Relaxed structures: CdSnN2

In CdSnN2 at 3 GPa, every N atom was replaced by P, As or Sb. Each began in the structure of CdSnN2, and the atoms and the lattice relaxed at 3 GPa within its symmetry.

CdSnP2 (P3m1), at 3 GPa, relaxed in PBE (VASP):
{"group": "P3m1", "cell": {"a": 4.145, "c": 6.79}, "sites": [["Cd", "1c", "2/3", "1/3", 0.9796], ["P", "1a", 0, 0, 0.8821], ["P", "1c", "2/3", "1/3", 0.3667], ["Sn", "1a", 0, 0, 0.5216]]}

CdSnAs2 (P3m1), at 3 GPa, relaxed in PBE (VASP):
{"group": "P3m1", "cell": {"a": 4.307, "c": 7.003}, "sites": [["As", "1a", 0, 0, 0.8885], ["As", "1c", "2/3", "1/3", 0.3644], ["Cd", "1c", "2/3", "1/3", 0.9753], ["Sn", "1a", 0, 0, 0.5217]]}

CdSnSb2 (P3m1), at 3 GPa, relaxed in PBE (VASP):
{"group": "P3m1", "cell": {"a": 4.588, "c": 7.435}, "sites": [["Cd", "1c", "2/3", "1/3", 0.974], ["Sb", "1a", 0, 0, 0.8947], ["Sb", "1c", "2/3", "1/3", 0.3607], ["Sn", "1a", 0, 0, 0.5206]]}
